Crystal record: Zr4Se3S5 (P1)

Zr4Se3S5 was derived from ZrO2 (Fm-3m) by replacing O by S, then relaxing it anew from a structure of space group P21/c, then replacing 37.5% of the S by Se in an ordered pattern.

Method
r2SCAN: meta-GGA DFT (our DFT code), gave the structure
HSE06: hybrid DFT (VASP), at the r2SCAN geometry

Computing times, on virtual CPUs of a shared Intel Xeon (Granite Rapids) server
Method | k-points | One run
r2SCAN (our DFT code) | 4×4×4 | 2.2 min on 2 CPUs
r2SCAN (GPAW) | 4×4×4 | not given
r2SCAN+D3(BJ) (our DFT code) | 4×4×4 | 2.2 min on 1 CPU
HSE06 (VASP) | 2×2×2 | not given
One run is the wall time to compute the 12-atom cell from scratch, at fixed geometry with those k-points, plus any analysis of its bands, orbitals and charges, which differs between methods.

The formation energy's elemental references include the S8 molecule.

Structure
data_Zr4Se3S5
_symmetry_space_group_name_H-M 'P1'
_symmetry_Int_Tables_number 1
_cell_length_a 6.277
_cell_length_b 6.517
_cell_length_c 6.527
_cell_angle_alpha 89.35
_cell_angle_beta 89.2
_cell_angle_gamma 80.45
loop_
_atom_site_label
_atom_site_fract_x
_atom_site_fract_y
_atom_site_fract_z
Se1 0.0757 0.181 0.1408
S1 0.0799 0.678 0.3613
S2 0.5615 0.991 0.2648
S3 0.4327 0.5062 0.7651
Se2 0.5862 0.4926 0.2303
Se3 0.4176 0.0037 0.7287
S4 0.9237 0.3284 0.6463
S5 0.9203 0.8241 0.8592
Zr1 0.7082 0.1981 0.9334
Zr2 0.7236 0.7009 0.5651
Zr3 0.2876 0.3047 0.4427
Zr4 0.2831 0.7912 0.0624

Properties
Band gap (eV): r2SCAN gives 0.88, HSE06 gives 1.33
Formation energy (eV/atom): r2SCAN gives −1.643
Volume per atom (Å³): r2SCAN gives 21.93

In r2SCAN the gap is indirect; the valence edge is mainly S p and Se p; the conduction edge is mainly Zr d. The tight-binding model GFN1-xTB has no result, as it relaxes the crystal to another structure.

Stability
At 0 K, r2SCAN finds no imaginary vibration at the zone centre. Its r2SCAN energy of mixing from ZrS2 and ZrSe2 in the P21/c structure is +17 meV/atom.